Relaxed structures: Nb10SnPb

A uniaxial stress strained Nb10SnPb along [100]. Positive strain is tensile. Indices refer to the conventional cell of the ordered crystal (C2/m). The atoms and the rest of the lattice relaxed, so that the only stress is the imposed one.

Nb10SnPb (C2/m), relaxed in PBEsol (our DFT code):
{"group": "C2/m", "cell": {"a": 9.224, "b": 6.894, "c": 7.243, "beta": 108.58}, "sites": [["Nb", "4e", 0.25, 0.25, 0], ["Nb", "4i", 0.1684, 0.5, 0.6757], ["Nb", "4i", 0.1694, 0, 0.6754], ["Nb", "8j", 0.0882, 0.2527, 0.3529], ["Pb", "2a", 0, 0, 0], ["Sn", "2b", 0, 0.5, 0]]}

Nb10SnPb (C2/m), relaxed in BEEF-vdW (VASP):
{"group": "C2/m", "cell": {"a": 9.348, "b": 6.984, "c": 7.335, "beta": 108.59}, "sites": [["Nb", "4e", 0.25, 0.25, 0], ["Nb", "4i", 0.1683, 0.5, 0.6754], ["Nb", "4i", 0.1693, 0, 0.6751], ["Nb", "8j", 0.0883, 0.2529, 0.3532], ["Pb", "2a", 0, 0, 0], ["Sn", "2b", 0, 0.5, 0]]}

Nb10SnPb (C2/m), relaxed in r2SCAN+SOC (our DFT code):
{"group": "C2/m", "cell": {"a": 9.296, "b": 6.981, "c": 7.285, "beta": 108.62}, "sites": [["Nb", "4e", 0.25, 0.25, 0], ["Nb", "4i", 0.1685, 0.5, 0.6766], ["Nb", "4i", 0.1698, 0, 0.6763], ["Nb", "8j", 0.088, 0.2525, 0.3525], ["Pb", "2a", 0, 0, 0], ["Sn", "2b", 0, 0.5, 0]]}

Nb10SnPb (C2/m), relaxed in HSEsol (our DFT code):
{"group": "C2/m", "cell": {"a": 9.208, "b": 6.9, "c": 7.207, "beta": 108.63}, "sites": [["Nb", "4e", 0.25, 0.25, 0], ["Nb", "4i", 0.1687, 0.5, 0.6771], ["Nb", "4i", 0.1698, 0, 0.677], ["Nb", "8j", 0.0882, 0.2526, 0.3528], ["Pb", "2a", 0, 0, 0], ["Sn", "2b", 0, 0.5, 0]]}

Nb10SnPb (C2/m), relaxed in LDA (SIESTA):
{"group": "C2/m", "cell": {"a": 9.194, "b": 6.844, "c": 7.212, "beta": 108.6}, "sites": [["Nb", "4e", 0.25, 0.25, 0], ["Nb", "4i", 0.1683, 0.5, 0.6753], ["Nb", "4i", 0.1693, 0, 0.6749], ["Nb", "8j", 0.0884, 0.2527, 0.3538], ["Pb", "2a", 0, 0, 0], ["Sn", "2b", 0, 0.5, 0]]}

Nb10SnPb (C2/m), -0.75% uniaxial strain along [100], relaxed in r2SCAN (our DFT code):
{"group": "C2/m", "cell": {"a": 9.231, "b": 6.998, "c": 7.301, "beta": 108.42}, "sites": [["Nb", "4e", 0.25, 0.25, 0], ["Nb", "4i", 0.1686, 0.5, 0.6769], ["Nb", "4i", 0.1698, 0, 0.6766], ["Nb", "8j", 0.088, 0.2525, 0.3517], ["Pb", "2a", 0, 0, 0], ["Sn", "2b", 0, 0.5, 0]]}

Nb10SnPb (C2/m), -0.75% uniaxial strain along [100], relaxed in PBEsol (our DFT code):
{"group": "C2/m", "cell": {"a": 9.154, "b": 6.913, "c": 7.253, "beta": 108.4}, "sites": [["Nb", "4e", 0.25, 0.25, 0], ["Nb", "4i", 0.1685, 0.5, 0.676], ["Nb", "4i", 0.1694, 0, 0.6757], ["Nb", "8j", 0.0881, 0.2526, 0.3523], ["Pb", "2a", 0, 0, 0], ["Sn", "2b", 0, 0.5, 0]]}

Nb10SnPb (C2/m), -0.75% uniaxial strain along [100], relaxed in BEEF-vdW (VASP):
{"group": "C2/m", "cell": {"a": 9.277, "b": 7.004, "c": 7.344, "beta": 108.42}, "sites": [["Nb", "4e", 0.25, 0.25, 0], ["Nb", "4i", 0.1684, 0.5, 0.6758], ["Nb", "4i", 0.1694, 0, 0.6754], ["Nb", "8j", 0.0882, 0.2528, 0.3526], ["Pb", "2a", 0, 0, 0], ["Sn", "2b", 0, 0.5, 0]]}

Nb10SnPb (C2/m), -0.75% uniaxial strain along [100], relaxed in HSE06 (our DFT code):
{"group": "C2/m", "cell": {"a": 9.211, "b": 6.968, "c": 7.266, "beta": 108.46}, "sites": [["Nb", "4e", 0.25, 0.25, 0], ["Nb", "4i", 0.1687, 0.5, 0.6774], ["Nb", "4i", 0.1699, 0, 0.6772], ["Nb", "8j", 0.0881, 0.2526, 0.3524], ["Pb", "2a", 0, 0, 0], ["Sn", "2b", 0, 0.5, 0]]}

Nb10SnPb (C2/m), -0.75% uniaxial strain along [100], relaxed in HSEsol (our DFT code):
{"group": "C2/m", "cell": {"a": 9.139, "b": 6.917, "c": 7.218, "beta": 108.44}, "sites": [["Nb", "4e", 0.25, 0.25, 0], ["Nb", "4i", 0.1688, 0.5, 0.6775], ["Nb", "4i", 0.1699, 0, 0.6773], ["Nb", "8j", 0.0881, 0.2525, 0.352], ["Pb", "2a", 0, 0, 0], ["Sn", "2b", 0, 0.5, 0]]}

Nb10SnPb (C2/m), -1.5% uniaxial strain along [100], relaxed in r2SCAN (our DFT code):
{"group": "C2/m", "cell": {"a": 9.162, "b": 7.02, "c": 7.311, "beta": 108.25}, "sites": [["Nb", "4e", 0.25, 0.25, 0], ["Nb", "4i", 0.1687, 0.5, 0.6773], ["Nb", "4i", 0.1698, 0, 0.6769], ["Nb", "8j", 0.0878, 0.2524, 0.351], ["Pb", "2a", 0, 0, 0], ["Sn", "2b", 0, 0.5, 0]]}

Nb10SnPb (C2/m), -1.5% uniaxial strain along [100], relaxed in PBEsol (our DFT code):
{"group": "C2/m", "cell": {"a": 9.085, "b": 6.934, "c": 7.263, "beta": 108.23}, "sites": [["Nb", "4e", 0.25, 0.25, 0], ["Nb", "4i", 0.1686, 0.5, 0.6764], ["Nb", "4i", 0.1695, 0, 0.6761], ["Nb", "8j", 0.088, 0.2525, 0.3517], ["Pb", "2a", 0, 0, 0], ["Sn", "2b", 0, 0.5, 0]]}

Nb10SnPb (C2/m), -1.5% uniaxial strain along [100], relaxed in BEEF-vdW (VASP):
{"group": "C2/m", "cell": {"a": 9.207, "b": 7.027, "c": 7.353, "beta": 108.25}, "sites": [["Nb", "4e", 0.25, 0.25, 0], ["Nb", "4i", 0.1685, 0.5, 0.6761], ["Nb", "4i", 0.1695, 0, 0.6757], ["Nb", "8j", 0.088, 0.2527, 0.3519], ["Pb", "2a", 0, 0, 0], ["Sn", "2b", 0, 0.5, 0]]}

Nb10SnPb (C2/m), -1.5% uniaxial strain along [100], relaxed in HSE06 (our DFT code):
{"group": "C2/m", "cell": {"a": 9.141, "b": 6.988, "c": 7.278, "beta": 108.28}, "sites": [["Nb", "4e", 0.25, 0.25, 0], ["Nb", "4i", 0.1688, 0.5, 0.6778], ["Nb", "4i", 0.17, 0, 0.6775], ["Nb", "8j", 0.0879, 0.2524, 0.3515], ["Pb", "2a", 0, 0, 0], ["Sn", "2b", 0, 0.5, 0]]}

Nb10SnPb (C2/m), -1.5% uniaxial strain along [100], relaxed in HSEsol (our DFT code):
{"group": "C2/m", "cell": {"a": 9.07, "b": 6.938, "c": 7.23, "beta": 108.26}, "sites": [["Nb", "4e", 0.25, 0.25, 0], ["Nb", "4i", 0.1689, 0.5, 0.678], ["Nb", "4i", 0.17, 0, 0.6777], ["Nb", "8j", 0.0878, 0.2523, 0.3512], ["Pb", "2a", 0, 0, 0], ["Sn", "2b", 0, 0.5, 0]]}

Nb10SnPb (C2/m), -2.25% uniaxial strain along [100], relaxed in r2SCAN (our DFT code):
{"group": "C2/m", "cell": {"a": 9.092, "b": 7.045, "c": 7.321, "beta": 108.08}, "sites": [["Nb", "4e", 0.25, 0.25, 0], ["Nb", "4i", 0.1688, 0.5, 0.6777], ["Nb", "4i", 0.1699, 0, 0.6773], ["Nb", "8j", 0.0876, 0.2523, 0.3502], ["Pb", "2a", 0, 0, 0], ["Sn", "2b", 0, 0.5, 0]]}

Nb10SnPb (C2/m), -2.25% uniaxial strain along [100], relaxed in PBEsol (our DFT code):
{"group": "C2/m", "cell": {"a": 9.016, "b": 6.96, "c": 7.272, "beta": 108.06}, "sites": [["Nb", "4e", 0.25, 0.25, 0], ["Nb", "4i", 0.1687, 0.5, 0.6768], ["Nb", "4i", 0.1696, 0, 0.6764], ["Nb", "8j", 0.0878, 0.2523, 0.3509], ["Pb", "2a", 0, 0, 0], ["Sn", "2b", 0, 0.5, 0]]}

Nb10SnPb (C2/m), -2.25% uniaxial strain along [100], relaxed in BEEF-vdW (VASP):
{"group": "C2/m", "cell": {"a": 9.137, "b": 7.052, "c": 7.361, "beta": 108.08}, "sites": [["Nb", "4e", 0.25, 0.25, 0], ["Nb", "4i", 0.1686, 0.5, 0.6765], ["Nb", "4i", 0.1696, 0, 0.6761], ["Nb", "8j", 0.0879, 0.2526, 0.3512], ["Pb", "2a", 0, 0, 0], ["Sn", "2b", 0, 0.5, 0]]}

Nb10SnPb (C2/m), -2.25% uniaxial strain along [100], relaxed in r2SCAN+SOC (our DFT code):
{"group": "C2/m", "cell": {"a": 9.087, "b": 7.045, "c": 7.314, "beta": 108.09}, "sites": [["Nb", "4e", 0.25, 0.25, 0], ["Nb", "4i", 0.1689, 0.5, 0.6777], ["Nb", "4i", 0.1701, 0, 0.6774], ["Nb", "8j", 0.0874, 0.2523, 0.3503], ["Pb", "2a", 0, 0, 0], ["Sn", "2b", 0, 0.5, 0]]}

Nb10SnPb (C2/m), -2.25% uniaxial strain along [100], relaxed in HSE06 (our DFT code):
{"group": "C2/m", "cell": {"a": 9.072, "b": 7.012, "c": 7.288, "beta": 108.12}, "sites": [["Nb", "4e", 0.25, 0.25, 0], ["Nb", "4i", 0.1689, 0.5, 0.6783], ["Nb", "4i", 0.1702, 0, 0.6779], ["Nb", "8j", 0.0876, 0.2522, 0.3507], ["Pb", "2a", 0, 0, 0], ["Sn", "2b", 0, 0.5, 0]]}

Nb10SnPb (C2/m), -2.25% uniaxial strain along [100], relaxed in HSEsol (our DFT code):
{"group": "C2/m", "cell": {"a": 9.001, "b": 6.962, "c": 7.239, "beta": 108.1}, "sites": [["Nb", "4e", 0.25, 0.25, 0], ["Nb", "4i", 0.169, 0.5, 0.6784], ["Nb", "4i", 0.1701, 0, 0.678], ["Nb", "8j", 0.0876, 0.2521, 0.3504], ["Pb", "2a", 0, 0, 0], ["Sn", "2b", 0, 0.5, 0]]}

Nb10SnPb (C2/m), -2.25% uniaxial strain along [100], relaxed in LDA (SIESTA):
{"group": "C2/m", "cell": {"a": 8.987, "b": 6.907, "c": 7.243, "beta": 108.08}, "sites": [["Nb", "4e", 0.25, 0.25, 0], ["Nb", "4i", 0.1685, 0.5, 0.6763], ["Nb", "4i", 0.1695, 0, 0.6759], ["Nb", "8j", 0.088, 0.2524, 0.3519], ["Pb", "2a", 0, 0, 0], ["Sn", "2b", 0, 0.5, 0]]}

Nb10SnPb (C2/m), -2.25% uniaxial strain along [100], other dimensions held, relaxed in r2SCAN (our DFT code):
{"group": "C2/m", "cell": {"a": 9.092, "b": 6.979, "c": 7.274, "beta": 108.21}, "sites": [["Nb", "4e", 0.25, 0.25, 0], ["Nb", "4i", 0.1688, 0.5, 0.6775], ["Nb", "4i", 0.1698, 0, 0.6771], ["Nb", "8j", 0.0877, 0.2523, 0.3505], ["Pb", "2a", 0, 0, 0], ["Sn", "2b", 0, 0.5, 0]]}

Nb10SnPb (C2/m), -2.25% uniaxial strain along [100], other dimensions held, relaxed in PBEsol (our DFT code):
{"group": "C2/m", "cell": {"a": 9.016, "b": 6.894, "c": 7.226, "beta": 108.19}, "sites": [["Nb", "4e", 0.25, 0.25, 0], ["Nb", "4i", 0.1687, 0.5, 0.6766], ["Nb", "4i", 0.1695, 0, 0.6762], ["Nb", "8j", 0.0878, 0.2523, 0.3511], ["Pb", "2a", 0, 0, 0], ["Sn", "2b", 0, 0.5, 0]]}

Nb10SnPb (C2/m), -2.25% uniaxial strain along [100], other dimensions held, relaxed in BEEF-vdW (VASP):
{"group": "C2/m", "cell": {"a": 9.137, "b": 6.984, "c": 7.319, "beta": 108.2}, "sites": [["Nb", "4e", 0.25, 0.25, 0], ["Nb", "4i", 0.1686, 0.5, 0.6763], ["Nb", "4i", 0.1695, 0, 0.6759], ["Nb", "8j", 0.0879, 0.2525, 0.3513], ["Pb", "2a", 0, 0, 0], ["Sn", "2b", 0, 0.5, 0]]}

Nb10SnPb (C2/m), -2.25% uniaxial strain along [100], other dimensions held, relaxed in HSE06 (our DFT code):
{"group": "C2/m", "cell": {"a": 9.072, "b": 6.95, "c": 7.24, "beta": 108.26}, "sites": [["Nb", "4e", 0.25, 0.25, 0], ["Nb", "4i", 0.1689, 0.5, 0.678], ["Nb", "4i", 0.1701, 0, 0.6777], ["Nb", "8j", 0.0877, 0.2522, 0.351], ["Pb", "2a", 0, 0, 0], ["Sn", "2b", 0, 0.5, 0]]}

Nb10SnPb (C2/m), -2.25% uniaxial strain along [100], other dimensions held, relaxed in HSEsol (our DFT code):
{"group": "C2/m", "cell": {"a": 9.001, "b": 6.9, "c": 7.191, "beta": 108.24}, "sites": [["Nb", "4e", 0.25, 0.25, 0], ["Nb", "4i", 0.1689, 0.5, 0.6782], ["Nb", "4i", 0.17, 0, 0.6778], ["Nb", "8j", 0.0877, 0.2521, 0.3507], ["Pb", "2a", 0, 0, 0], ["Sn", "2b", 0, 0.5, 0]]}
